Relaxed structures: LiIO3

Films of LiIO3 with (10-10) faces were cut to different thicknesses. Each has the bulk's composition, and bare surfaces. The in-plane lattice was held at the bulk's, and all atoms relaxed.

The (10-10) surface of LiIO3 (P63), 4.7 Å film, relaxed in PBEsol (VASP):
10
Lattice="5.4039 0 0 0 5.0621 0 0 0 16.1806" pbc="T T F"
I 1.021 2.624 6.112
O 1.281 0.843 6.302
O 4.682 2.875 6.485
O 1.856 3.241 7.605
Li 1.749 0.083 8.062
Li 3.655 2.614 8.119
O 3.548 0.71 8.575
O 0.722 0.344 9.695
O 4.122 3.374 9.879
I 4.382 0.093 10.069

The (10-10) surface of LiIO3 (P63), 9.4 Å film, relaxed in PBEsol (VASP):
20
Lattice="5.4039 0 0 0 5.0621 0 0 0 20.8607" pbc="T T F"
O 0.309 1.528 5.659
I 5.349 3.21 6.145
O 3.667 3.122 6.846
O 0.984 3.435 7.65
Li 2.887 1.938 8.218
Li 2.709 4.389 8.171
O 4.248 0.538 8.426
O 1.541 0.718 9.187
I 0.019 4.843 9.588
O 3.162 3.205 9.732
O 4.944 0.674 11.129
I 2.683 2.312 11.273
O 1.161 3.249 11.673
O 3.858 3.069 12.435
Li 5.219 4.469 12.642
Li 5.397 1.858 12.689
O 1.718 0.904 13.211
O 4.439 0.591 14.015
I 2.757 0.679 14.716
O 2.393 4.059 15.202

The (10-10) surface of LiIO3 (P63), 14.0 Å film, relaxed in PBEsol (VASP):
30
Lattice="5.4039 0 0 0 5.0621 0 0 0 25.5409" pbc="T T F"
O 0.335 1.606 5.656
I 5.363 3.284 6.147
O 3.67 3.183 6.822
O 0.984 3.496 7.663
Li 2.891 1.977 8.17
Li 2.713 4.431 8.171
O 4.257 0.587 8.41
O 1.557 0.774 9.216
I 0.012 4.918 9.607
O 3.185 3.212 9.687
O 4.919 0.769 11.127
I 2.704 2.346 11.232
O 1.154 3.246 11.587
O 3.797 3.246 12.395
Li 5.396 4.577 12.739
Li 0.008 2.046 12.802
O 1.607 0.715 13.146
O 4.25 0.715 13.954
I 2.7 4.877 14.309
O 0.485 3.3 14.414
O 2.218 0.681 15.854
I 5.392 2.387 15.934
O 3.847 3.305 16.325
O 1.147 3.118 17.131
Li 2.691 1.9 17.37
Li 2.513 4.508 17.371
O 4.419 0.965 17.878
O 1.734 0.652 18.719
I 0.041 0.753 19.394
O 5.069 4.137 19.885

The (10-10) surface of LiIO3 (P63), 18.7 Å film, relaxed in PBEsol (VASP):
40
Lattice="5.4039 0 0 0 5.0621 0 0 0 30.221" pbc="T T F"
O 0.333 1.638 5.652
I 5.363 3.318 6.14
O 3.671 3.22 6.817
O 0.986 3.531 7.655
Li 2.89 2.015 8.166
Li 2.71 4.468 8.168
O 4.252 0.625 8.411
O 1.551 0.809 9.213
I 0.008 4.948 9.603
O 3.186 3.248 9.682
O 4.916 0.789 11.13
I 2.697 2.378 11.223
O 1.142 3.273 11.565
O 3.786 3.27 12.396
Li 5.402 4.59 12.732
Li 0 2.057 12.769
O 1.623 0.74 13.129
O 4.274 0.738 13.98
I 2.701 4.923 14.326
O 0.494 3.274 14.367
O 2.208 0.743 15.854
I 0.001 2.392 15.895
O 3.832 3.269 16.241
O 1.078 3.271 17.092
Li 2.704 2.059 17.489
Li 2.702 4.588 17.453
O 4.32 0.739 17.825
O 1.56 0.742 18.656
I 0.004 4.909 18.998
O 3.19 3.32 19.091
O 4.92 0.717 20.539
I 2.694 2.417 20.618
O 1.151 3.34 21.008
O 3.854 3.156 21.81
Li 5.396 1.937 22.054
Li 5.216 4.546 22.055
O 1.716 1 22.566
O 4.434 0.689 23.404
I 2.743 0.787 24.081
O 2.369 4.169 24.569
